Relaxed structures: Sc2As

In Sc2As, every As atom was replaced by P or Sb. Each began in the structure of Sc2As, and the atoms and the lattice relaxed within its symmetry.

Sc2As (P4/nmm), relaxed in optB86b-vdW (VASP):
{"group": "P4/nmm", "origin": 2, "cell": {"a": 3.966, "c": 7.469}, "sites": [["As", "2c", 0.25, 0.25, 0.2781], ["Sc", "2a", 0.25, 0.75, 0], ["Sc", "2c", 0.25, 0.25, 0.6463]]}

Sc2As (P4/nmm), relaxed in BEEF-vdW (VASP):
{"group": "P4/nmm", "origin": 2, "cell": {"a": 4.002, "c": 7.504}, "sites": [["As", "2c", 0.25, 0.25, 0.278], ["Sc", "2a", 0.25, 0.75, 0], ["Sc", "2c", 0.25, 0.25, 0.647]]}

Sc2As (P4/nmm), relaxed in r2SCAN+rVV10 (VASP):
{"group": "P4/nmm", "origin": 2, "cell": {"a": 3.981, "c": 7.471}, "sites": [["As", "2c", 0.25, 0.25, 0.2777], ["Sc", "2a", 0.25, 0.75, 0], ["Sc", "2c", 0.25, 0.25, 0.646]]}

Sc2As (P4/nmm), relaxed in HSE06 (our DFT code):
{"group": "P4/nmm", "origin": 2, "cell": {"a": 3.989, "c": 7.452}, "sites": [["As", "2c", 0.25, 0.25, 0.2774], ["Sc", "2a", 0.25, 0.75, 0], ["Sc", "2c", 0.25, 0.25, 0.6467]]}

Sc2As (P4/nmm), relaxed in vdW-DF-cx (SIESTA):
{"group": "P4/nmm", "origin": 2, "cell": {"a": 3.963, "c": 7.469}, "sites": [["As", "2c", 0.25, 0.25, 0.2781], ["Sc", "2a", 0.25, 0.75, 0], ["Sc", "2c", 0.25, 0.25, 0.6464]]}

Sc2P (P4/nmm), relaxed in PBEsol (our DFT code):
{"group": "P4/nmm", "origin": 2, "cell": {"a": 3.854, "c": 7.237}, "sites": [["P", "2c", 0.25, 0.25, 0.2741], ["Sc", "2a", 0.25, 0.75, 0], ["Sc", "2c", 0.25, 0.25, 0.642]]}

Sc2P (P4/nmm), relaxed in optB86b-vdW (VASP):
{"group": "P4/nmm", "origin": 2, "cell": {"a": 3.876, "c": 7.279}, "sites": [["P", "2c", 0.25, 0.25, 0.2756], ["Sc", "2a", 0.25, 0.75, 0], ["Sc", "2c", 0.25, 0.25, 0.6428]]}

Sc2P (P4/nmm), relaxed in BEEF-vdW (VASP):
{"group": "P4/nmm", "origin": 2, "cell": {"a": 3.902, "c": 7.296}, "sites": [["P", "2c", 0.25, 0.25, 0.2752], ["Sc", "2a", 0.25, 0.75, 0], ["Sc", "2c", 0.25, 0.25, 0.643]]}

Sc2P (P4/nmm), relaxed in r2SCAN+rVV10 (VASP):
{"group": "P4/nmm", "origin": 2, "cell": {"a": 3.896, "c": 7.29}, "sites": [["P", "2c", 0.25, 0.25, 0.2752], ["Sc", "2a", 0.25, 0.75, 0], ["Sc", "2c", 0.25, 0.25, 0.6427]]}

Sc2P (P4/nmm), relaxed in HSE06 (our DFT code):
{"group": "P4/nmm", "origin": 2, "cell": {"a": 3.901, "c": 7.265}, "sites": [["P", "2c", 0.25, 0.25, 0.2748], ["Sc", "2a", 0.25, 0.75, 0], ["Sc", "2c", 0.25, 0.25, 0.6432]]}

Sc2P (P4/nmm), relaxed in vdW-DF-cx (SIESTA):
{"group": "P4/nmm", "origin": 2, "cell": {"a": 3.876, "c": 7.279}, "sites": [["P", "2c", 0.25, 0.25, 0.2751], ["Sc", "2a", 0.25, 0.75, 0], ["Sc", "2c", 0.25, 0.25, 0.6428]]}

Sc2Sb (P4/nmm), relaxed in optB86b-vdW (VASP):
{"group": "P4/nmm", "origin": 2, "cell": {"a": 4.191, "c": 7.795}, "sites": [["Sb", "2c", 0.25, 0.25, 0.2806], ["Sc", "2a", 0.25, 0.75, 0], ["Sc", "2c", 0.25, 0.25, 0.6563]]}

Sc2Sb (P4/nmm), relaxed in BEEF-vdW (VASP):
{"group": "P4/nmm", "origin": 2, "cell": {"a": 4.231, "c": 7.832}, "sites": [["Sb", "2c", 0.25, 0.25, 0.2807], ["Sc", "2a", 0.25, 0.75, 0], ["Sc", "2c", 0.25, 0.25, 0.6579]]}

Sc2Sb (P4/nmm), relaxed in r2SCAN+rVV10 (VASP):
{"group": "P4/nmm", "origin": 2, "cell": {"a": 4.211, "c": 7.807}, "sites": [["Sb", "2c", 0.25, 0.25, 0.2802], ["Sc", "2a", 0.25, 0.75, 0], ["Sc", "2c", 0.25, 0.25, 0.6559]]}

Sc2Sb (P4/nmm), relaxed in HSE06 (our DFT code):
{"group": "P4/nmm", "origin": 2, "cell": {"a": 4.212, "c": 7.788}, "sites": [["Sb", "2c", 0.25, 0.25, 0.2802], ["Sc", "2a", 0.25, 0.75, 0], ["Sc", "2c", 0.25, 0.25, 0.6563]]}

Sc2P (P4/nmm), held on the lattice of Sc2As, relaxed in r2SCAN (our DFT code):
{"group": "P4/nmm", "origin": 2, "cell": {"a": 3.988, "c": 7.474}, "sites": [["P", "2c", 0.25, 0.25, 0.275], ["Sc", "2a", 0.25, 0.75, 0], ["Sc", "2c", 0.25, 0.25, 0.6435]]}

Sc2P (P4/nmm), held on the lattice of Sc2As, relaxed in PBEsol (our DFT code):
{"group": "P4/nmm", "origin": 2, "cell": {"a": 3.941, "c": 7.423}, "sites": [["P", "2c", 0.25, 0.25, 0.2736], ["Sc", "2a", 0.25, 0.75, 0], ["Sc", "2c", 0.25, 0.25, 0.6427]]}

Sc2P (P4/nmm), held on the lattice of Sc2As, relaxed in optB86b-vdW (VASP):
{"group": "P4/nmm", "origin": 2, "cell": {"a": 3.966, "c": 7.468}, "sites": [["P", "2c", 0.25, 0.25, 0.2755], ["Sc", "2a", 0.25, 0.75, 0], ["Sc", "2c", 0.25, 0.25, 0.6436]]}

Sc2P (P4/nmm), held on the lattice of Sc2As, relaxed in BEEF-vdW (VASP):
{"group": "P4/nmm", "origin": 2, "cell": {"a": 4.002, "c": 7.504}, "sites": [["P", "2c", 0.25, 0.25, 0.2753], ["Sc", "2a", 0.25, 0.75, 0], ["Sc", "2c", 0.25, 0.25, 0.644]]}

Sc2P (P4/nmm), held on the lattice of Sc2As, relaxed in r2SCAN+rVV10 (VASP):
{"group": "P4/nmm", "origin": 2, "cell": {"a": 3.981, "c": 7.472}, "sites": [["P", "2c", 0.25, 0.25, 0.2752], ["Sc", "2a", 0.25, 0.75, 0], ["Sc", "2c", 0.25, 0.25, 0.6434]]}

Sc2P (P4/nmm), held on the lattice of Sc2As, relaxed in HSE06 (our DFT code):
{"group": "P4/nmm", "origin": 2, "cell": {"a": 3.989, "c": 7.452}, "sites": [["P", "2c", 0.25, 0.25, 0.275], ["Sc", "2a", 0.25, 0.75, 0], ["Sc", "2c", 0.25, 0.25, 0.6439]]}
